Relaxed structures: SrCaZr2O6

In SrCaZr2O6, every Sr atom was replaced by Ba or Pb. Each began in the structure of SrCaZr2O6, and the atoms and the lattice relaxed within its symmetry.

SrCaZr2O6 (P4/mmm), unstable to distortion according to a learned potential, relaxed in LDA (our DFT code):
{"group": "P4/mmm", "cell": {"a": 4.08, "c": 8.159}, "sites": [["Ca", "1d", 0.5, 0.5, 0.5], ["O", "1a", 0, 0, 0], ["O", "1b", 0, 0, 0.5], ["O", "4i", 0, 0.5, 0.2537], ["Sr", "1c", 0.5, 0.5, 0], ["Zr", "2g", 0, 0, 0.2519]]}

SrCaZr2O6 (P4/mmm), unstable to distortion according to a learned potential, relaxed in SCAN (VASP):
{"group": "P4/mmm", "cell": {"a": 4.127, "c": 8.253}, "sites": [["Ca", "1d", 0.5, 0.5, 0.5], ["O", "1a", 0, 0, 0], ["O", "1b", 0, 0, 0.5], ["O", "4i", 0, 0.5, 0.254], ["Sr", "1c", 0.5, 0.5, 0], ["Zr", "2g", 0, 0, 0.2521]]}

BaCaZr2O6 (P4/mmm), unstable to distortion according to a learned potential, relaxed in LDA (our DFT code):
{"group": "P4/mmm", "cell": {"a": 4.106, "c": 8.207}, "sites": [["Ba", "1c", 0.5, 0.5, 0], ["Ca", "1d", 0.5, 0.5, 0.5], ["O", "1a", 0, 0, 0], ["O", "1b", 0, 0, 0.5], ["O", "4i", 0, 0.5, 0.2602], ["Zr", "2g", 0, 0, 0.2549]]}

BaCaZr2O6 (P4/mmm), unstable to distortion according to a learned potential, relaxed in SCAN (VASP):
{"group": "P4/mmm", "cell": {"a": 4.155, "c": 8.306}, "sites": [["Ba", "1c", 0.5, 0.5, 0], ["Ca", "1d", 0.5, 0.5, 0.5], ["O", "1a", 0, 0, 0], ["O", "1b", 0, 0, 0.5], ["O", "4i", 0, 0.5, 0.2606], ["Zr", "2g", 0, 0, 0.2553]]}

PbCaZr2O6 (P4/mmm), unstable to distortion according to a learned potential, relaxed in r2SCAN (our DFT code):
{"group": "P4/mmm", "cell": {"a": 4.133, "c": 8.274}, "sites": [["Ca", "1d", 0.5, 0.5, 0.5], ["O", "1a", 0, 0, 0], ["O", "1b", 0, 0, 0.5], ["O", "4i", 0, 0.5, 0.2605], ["Pb", "1c", 0.5, 0.5, 0], ["Zr", "2g", 0, 0, 0.2534]]}

PbCaZr2O6 (P4/mmm), unstable to distortion according to a learned potential, relaxed in LDA (our DFT code):
{"group": "P4/mmm", "cell": {"a": 4.083, "c": 8.176}, "sites": [["Ca", "1d", 0.5, 0.5, 0.5], ["O", "1a", 0, 0, 0], ["O", "1b", 0, 0, 0.5], ["O", "4i", 0, 0.5, 0.2615], ["Pb", "1c", 0.5, 0.5, 0], ["Zr", "2g", 0, 0, 0.2533]]}

PbCaZr2O6 (P4/mmm), unstable to distortion according to a learned potential, relaxed in SCAN (VASP):
{"group": "P4/mmm", "cell": {"a": 4.129, "c": 8.267}, "sites": [["Ca", "1d", 0.5, 0.5, 0.5], ["O", "1a", 0, 0, 0], ["O", "1b", 0, 0, 0.5], ["O", "4i", 0, 0.5, 0.2608], ["Pb", "1c", 0.5, 0.5, 0], ["Zr", "2g", 0, 0, 0.2532]]}

BaCaZr2O6 (P4/mmm), held on the lattice of SrCaZr2O6, relaxed in r2SCAN (our DFT code):
{"group": "P4/mmm", "cell": {"a": 4.13, "c": 8.258}, "sites": [["Ba", "1c", 0.5, 0.5, 0], ["Ca", "1d", 0.5, 0.5, 0.5], ["O", "1a", 0, 0, 0], ["O", "1b", 0, 0, 0.5], ["O", "4i", 0, 0.5, 0.2611], ["Zr", "2g", 0, 0, 0.2554]]}

BaCaZr2O6 (P4/mmm), held on the lattice of SrCaZr2O6, relaxed in LDA (our DFT code):
{"group": "P4/mmm", "cell": {"a": 4.08, "c": 8.159}, "sites": [["Ba", "1c", 0.5, 0.5, 0], ["Ca", "1d", 0.5, 0.5, 0.5], ["O", "1a", 0, 0, 0], ["O", "1b", 0, 0, 0.5], ["O", "4i", 0, 0.5, 0.2606], ["Zr", "2g", 0, 0, 0.2548]]}

BaCaZr2O6 (P4/mmm), held on the lattice of SrCaZr2O6, relaxed in SCAN (VASP):
{"group": "P4/mmm", "cell": {"a": 4.127, "c": 8.253}, "sites": [["Ba", "1c", 0.5, 0.5, 0], ["Ca", "1d", 0.5, 0.5, 0.5], ["O", "1a", 0, 0, 0], ["O", "1b", 0, 0, 0.5], ["O", "4i", 0, 0.5, 0.2609], ["Zr", "2g", 0, 0, 0.2552]]}
